Relaxed structures: V8CN

In V8CN at 6 GPa, every N atom was replaced by O or P. Each began in the structure of V8CN, and the atoms and the lattice relaxed at 6 GPa within its symmetry.

V8CO (P4/mmm), at 6 GPa, relaxed in PBE (VASP):
{"group": "P4/mmm", "cell": {"a": 3.923, "c": 7.8}, "sites": [["C", "1c", 0.5, 0.5, 0], ["O", "1d", 0.5, 0.5, 0.5], ["V", "2e", 0, 0.5, 0.5], ["V", "2f", 0, 0.5, 0], ["V", "2g", 0, 0, 0.2522], ["V", "2h", 0.5, 0.5, 0.2505]]}

V8CP (P4/mmm), at 6 GPa, relaxed in PBE (VASP):
{"group": "P4/mmm", "cell": {"a": 4.125, "c": 8.02}, "sites": [["C", "1c", 0.5, 0.5, 0], ["P", "1d", 0.5, 0.5, 0.5], ["V", "2e", 0, 0.5, 0.5], ["V", "2f", 0, 0.5, 0], ["V", "2g", 0, 0, 0.2519], ["V", "2h", 0.5, 0.5, 0.2306]]}
